Relaxed structures: Ti3Nb3Ge2Si

One point defect at a time was put into Ti3Nb3Ge2Si: Ti vacancy; Nb-on-Ti antisite. The perfect cell has 27 atoms. Its lattice was held, and the atoms relaxed.

Ti3Nb3Ge2Si (P31m), relaxed in r2SCAN:
{"group": "P31m", "cell": {"a": 6.839, "c": 3.606}, "sites": [["Ge", "2b", "1/3", "2/3", 0.9999], ["Nb", "3c", 0, 0.4108, 0.4997], ["Si", "1a", 0, 0, 0.5003], ["Ti", "3c", 0, 0.7505, 0.0003]]}

Ti3Nb3Ge2Si (P31m), relaxed in PBEsol:
{"group": "P31m", "cell": {"a": 6.802, "c": 3.567}, "sites": [["Ge", "2b", "1/3", "2/3", 0.0001], ["Nb", "3c", 0, 0.5892, 0.5002], ["Si", "1a", 0, 0, 0.4997], ["Ti", "3c", 0, 0.2504, 0.9998]]}

A neutral Ti vacancy in Ti3Nb3Ge2Si (P31m), 27-atom cell, relaxed in r2SCAN:
26
Lattice="-3.4195 -5.9227 3.606 6.8389 0 3.606 -3.4195 5.9227 3.606" pbc="T T T"
Nb -1.401 -2.372 1.802
Nb 2.755 0.027 1.802
Si -0.066 0.114 1.808
Nb -1.409 2.44 1.813
Ti -2.622 -4.426 3.488
Ti 0.852 -1.475 3.51
Ti 5.144 0.058 3.488
Ge -0.035 -3.941 3.61
Ge 3.43 -1.94 3.61
Ge -3.416 1.977 3.609
Ge -0.004 3.947 3.609
Ti -1.663 -0.016 3.734
Ti 0.845 1.432 3.734
Ti -2.577 4.464 3.699
Nb 2.013 -3.486 5.374
Nb -1.477 -2.433 5.369
Nb -4.028 0.041 5.443
Nb 2.845 0.062 5.369
Nb -1.398 2.422 5.43
Nb 1.979 3.509 5.443
Si 0.188 -0.326 5.605
Ge 0.025 -3.807 7.199
Ge 3.284 -1.926 7.199
Ti -1.697 0 7.204
Ti 0.848 1.47 7.204
Si 0.147 -0.255 8.841

A neutral Ti vacancy in Ti3Nb3Ge2Si (P31m), 27-atom cell, relaxed in PBEsol:
26
Lattice="-3.4012 -5.8911 3.5669 6.8025 0 3.5669 -3.4012 5.8911 3.5669" pbc="T T T"
Nb -1.403 -2.355 1.782
Nb 2.741 0.037 1.782
Si -0.074 0.128 1.789
Nb -1.409 2.441 1.796
Ti -2.619 -4.406 3.422
Ti 5.125 0.065 3.422
Ti 0.849 -1.471 3.461
Ge -0.048 -3.914 3.569
Ge 3.414 -1.916 3.569
Ge -3.399 1.968 3.574
Ge -0.005 3.928 3.574
Ti -1.648 -0.016 3.72
Ti 0.838 1.419 3.72
Ti -2.563 4.439 3.667
Nb 1.986 -3.44 5.309
Nb -1.481 -2.428 5.314
Nb 2.844 0.068 5.314
Nb -3.999 0.04 5.385
Nb -1.397 2.42 5.375
Nb 1.965 3.483 5.385
Si 0.222 -0.385 5.585
Ge 0.022 -3.784 7.121
Ge 3.266 -1.911 7.121
Ti -1.694 0.012 7.125
Ti 0.837 1.474 7.125
Si 0.18 -0.312 8.704

A neutral Nb-on-Ti antisite in Ti3Nb3Ge2Si (P31m), 27-atom cell, relaxed in r2SCAN:
27
Lattice="-3.4195 -5.9227 3.606 6.8389 0 3.606 -3.4195 5.9227 3.606" pbc="T T T"
Nb -1.407 -2.441 1.796
Si 0.026 -0.045 1.798
Nb 2.818 -0.002 1.796
Nb -1.402 2.428 1.79
Ti -2.563 -4.457 3.617
Ge -0.004 -3.934 3.605
Ge -3.383 -1.98 3.608
Ge 3.409 -1.963 3.605
Ti -1.689 0.001 3.592
Ti 5.141 -0.009 3.617
Ti 0.843 1.464 3.592
Ge 3.406 1.94 3.608
Ge -3.411 1.967 3.603
Ge 0.002 3.938 3.603
Ti -2.563 4.44 3.554
Ti 0.848 -1.469 3.662
Nb 2.013 -3.487 5.415
Nb -1.394 -2.439 5.414
Nb -4.025 -0.006 5.408
Si -0.026 0.044 5.42
Nb 2.809 -0.013 5.414
Nb -1.413 2.447 5.412
Nb 2.017 3.482 5.408
Nb 0.854 -1.479 7.212
Ti -1.744 0.017 7.216
Ti 0.857 1.519 7.216
Si -0.021 0.036 9.012

A neutral Nb-on-Ti antisite in Ti3Nb3Ge2Si (P31m), 27-atom cell, relaxed in PBEsol:
27
Lattice="-3.4012 -5.8911 3.5669 6.8025 0 3.5669 -3.4012 5.8911 3.5669" pbc="T T T"
Nb -1.397 -2.428 1.777
Si 0.023 -0.04 1.778
Nb 2.801 -0.004 1.777
Nb -1.393 2.412 1.772
Ti -2.547 4.411 3.519
Ti -2.544 -4.427 3.577
Ge -0.003 -3.914 3.566
Ge -3.366 -1.971 3.57
Ge 3.391 -1.955 3.566
Ti 0.846 -1.465 3.619
Ti -1.689 0.001 3.553
Ti 5.106 -0.01 3.577
Ti 0.844 1.463 3.553
Ge 3.39 1.93 3.57
Ge -3.393 1.957 3.564
Ge 0.001 3.917 3.564
Nb -4.005 -0.005 5.349
Nb 2.007 3.466 5.349
Nb 2.004 -3.471 5.356
Nb -1.385 -2.425 5.357
Si -0.027 0.047 5.358
Nb 2.792 -0.012 5.357
Nb -1.405 2.433 5.353
Nb 0.851 -1.475 7.133
Ti -1.737 0.014 7.139
Ti 0.856 1.512 7.139
Si -0.021 0.036 8.918
